Crystal record: GeHf2SnO8 (P-4m2)

GeHf2SnO8 was modelled from GeSi3O8 (C2; itself made from SiO2 by substitution) by replacing Si by Hf, then replacing 33.3% of the Hf by Sn in an ordered pattern.

Method
Structure relaxed by PBEsol in the program VASP. Also run on that structure: the hybrid HSE06@PBE (GPAW). Relaxed separately: the machine-learned potential MACE-MPA-0.

Computing times, on virtual CPUs of a shared server
Method | k-points | One run
PBEsol (VASP) | 4×4×3 | not given
revTPSS (VASP) | 4×4×3 | not given
HSE06@PBE (GPAW) | 3×3×2 | 2.6 min on 6 CPUs
MACE-MPA-0 | n/a | under 1 s on 1 CPU
One run is the wall time to compute the 12-atom cell from scratch, at fixed geometry with those k-points, plus any analysis of its bands, orbitals and charges, which differs between methods.

Structure
Tetragonal, P-4m2 (No. 115), with a = 6.115 Å, c = 8.714 Å
O 4j (0, 0.251, 0.366), 4k (0.264, 1/2, 0.112)
Sn 1d (0, 0, 1/2)
Hf 2g (0, 1/2, 0.234)
Ge 1b (1/2, 1/2, 0)

Hf has 4 O at 1.91 to 1.93 Å; Sn has 4 O at 1.93 Å; Ge has 4 O at 1.74 Å.

Properties
Band gap (eV): PBEsol gives 3.97, HSE06@PBE gives 5.71
Formation energy (eV/atom): PBEsol gives −2.418, MACE-MPA-0 gives −2.534
Volume per atom (Å³): PBEsol gives 27.15, MACE-MPA-0 gives 27.72
Harmonic-mean electron mass (m_e): PBEsol gives 1.134

In PBEsol the gap is direct; the valence edge is mainly O p.

Stability
At 0 K, MACE-MPA-0 finds it unstable, with imaginary vibration at the zone centre (down to 65i cm⁻¹).